Relaxed structures: NaCl

In NaCl, every Na atom was replaced by Rb, Ag or Cs. Each began in the structure of NaCl, and the atoms and the lattice relaxed within its symmetry.

RbCl (Fm-3m), relaxed in r2SCAN+D3(BJ) (GPAW):
{"group": "Fm-3m", "cell": {"a": 6.549}, "sites": [["Cl", "4b", 0, 0, 0.5], ["Rb", "4a", 0, 0, 0]]}

CsCl (Fm-3m), relaxed in r2SCAN+D3(BJ) (GPAW):
{"group": "Fm-3m", "cell": {"a": 6.946}, "sites": [["Cl", "4b", 0, 0, 0.5], ["Cs", "4a", 0, 0, 0]]}

AgCl (Fm-3m), held on the lattice of NaCl, relaxed in r2SCAN (VASP):
{"group": "Fm-3m", "cell": {"a": 5.586}, "sites": [["Ag", "4a", 0, 0, 0], ["Cl", "4b", 0, 0, 0.5]]}

AgCl (Fm-3m), held on the lattice of NaCl, relaxed in PBE (Quantum ESPRESSO):
{"group": "Fm-3m", "cell": {"a": 5.704}, "sites": [["Ag", "4a", 0, 0, 0], ["Cl", "4b", 0, 0, 0.5]]}

AgCl (Fm-3m), held on the lattice of NaCl, relaxed in r2SCAN+D3(BJ) (GPAW):
{"group": "Fm-3m", "cell": {"a": 5.553}, "sites": [["Ag", "4a", 0, 0, 0], ["Cl", "4b", 0, 0, 0.5]]}

AgCl (Fm-3m), held on the lattice of NaCl, relaxed in LDA (SIESTA):
{"group": "Fm-3m", "cell": {"a": 5.485}, "sites": [["Ag", "4a", 0, 0, 0], ["Cl", "4b", 0, 0, 0.5]]}
